Monoclinic TaNbVN3 from first principles

The starting structure is that of NbN (P-6m2), with 1/3 of the Nb replaced by Ta and 1/3 of the Nb replaced by V in one ordered arrangement.

Structure relaxed by r2SCAN in the program VASP. Relaxed separately: PBE (VASP) and the machine-learned potential MACE-MPA-0.

Computing times, on virtual CPUs of a shared server
Method | k-points | One run
r2SCAN (VASP) | 6×10×4 | not given
r2SCAN (GPAW) | 6×10×4 | 9.7 min on 8 CPUs
PBE (VASP) | 6×10×4 | not given
MACE-MPA-0 | n/a | under 1 s on 1 CPU
One run is the wall time to compute the 12-atom cell from scratch, at fixed geometry with those k-points, plus any analysis of its bands, orbitals and charges, which differs between methods.

The density of states is a broadened average over interpolated bands, and can be 20% or more from the value at the Fermi level itself.

data_TaNbVN3
_symmetry_space_group_name_H-M 'Pm'
_symmetry_Int_Tables_number 6
_cell_length_a 4.988
_cell_length_b 2.893
_cell_length_c 8.434
_cell_angle_alpha 90
_cell_angle_beta 90.01
_cell_angle_gamma 90
loop_
_atom_site_label
_atom_site_fract_x
_atom_site_fract_y
_atom_site_fract_z
N1 0.3408 0.5 0.0009
N2 0.3343 0.5 0.3291
N3 0.3362 0.5 0.6701
N4 0.827 0 0.0002
N5 0.831 0 0.326
N6 0.8293 0 0.674
V1 0.6698 0.5 0.1625
V2 0.6689 0.5 0.8376
Nb1 0.1655 0 0.8349
Nb2 0.6672 0.5 0.4998
Ta1 0.1643 0 0.1646
Ta2 0.1657 0 0.5004

At 0 K, MACE-MPA-0 finds no imaginary vibration in a supercell of 48 atoms.

Property | r2SCAN | PBE | MACE-MPA-0
Formation energy (eV/atom) | −1.322 | −1.124 | −0.973
Volume per atom (Å³) | 10.14 | 10.24 | 10.29
Bulk modulus (GPa) | n/a | n/a | 322
Density of states within 0.4 eV of E_F (states/eV per atom) | 0.11 | 0.15 | n/a

It has no band gap in r2SCAN, and the states at the Fermi level are mainly V d and Nb d.